W3Mo4 (R-3m)

The starting structure is that of Mo (Fm-3m), with 3/7 of the Mo replaced by W in one ordered arrangement.

Method
PBEsol: plane-wave DFT, gave the structure
PET-OMat-S: machine-learned potential, relaxed for itself

Computing times, on virtual CPUs of a shared Intel Xeon (Granite Rapids) server
Method | k-points | One run
PBEsol | 15×15×15 | 3.4 min on 2 CPUs
r2SCAN | 15×15×15 | 1.9 min on 2 CPUs
PET-OMat-S | n/a | under 1 s on 1 CPU
One run is the wall time to compute the 7-atom cell from scratch, at fixed geometry with those k-points, plus any analysis of its bands, orbitals and charges, which differs between methods.

A machine-learned potential finds that this structure, once disturbed, distorts and gains at least 392 meV per atom. The density of states is a broadened average over interpolated bands, and can be 20% or more from the value at the Fermi level itself.

Structure
data_W3Mo4
_symmetry_space_group_name_H-M 'R-3m'
_symmetry_Int_Tables_number 166
_cell_length_a 2.972
_cell_length_b 2.972
_cell_length_c 43.601
_cell_angle_alpha 90
_cell_angle_beta 90
_cell_angle_gamma 120
loop_
_atom_site_label
_atom_site_fract_x
_atom_site_fract_y
_atom_site_fract_z
Mo1 0 0 0.2857
Mo2 0 0 0.4281
W1 0 0 0
W2 0 0 0.1426

Stability
At 0 K, PET-OMat-S finds almost no stiffness against one strain. In PBEsol it is unstable against its elements.

Properties
Method | Formation energy (eV/atom) | Volume per atom (Å³) | Density of states at E_F (states/eV per atom)
PBEsol | 0.397 | 15.89 | 0.78
PET-OMat-S | 0.389 | 16.42 | n/a

It has no band gap in PBEsol, and the states at the Fermi level are mainly Mo d and W d. The force field EAM has no result, as it relaxes the crystal to another structure.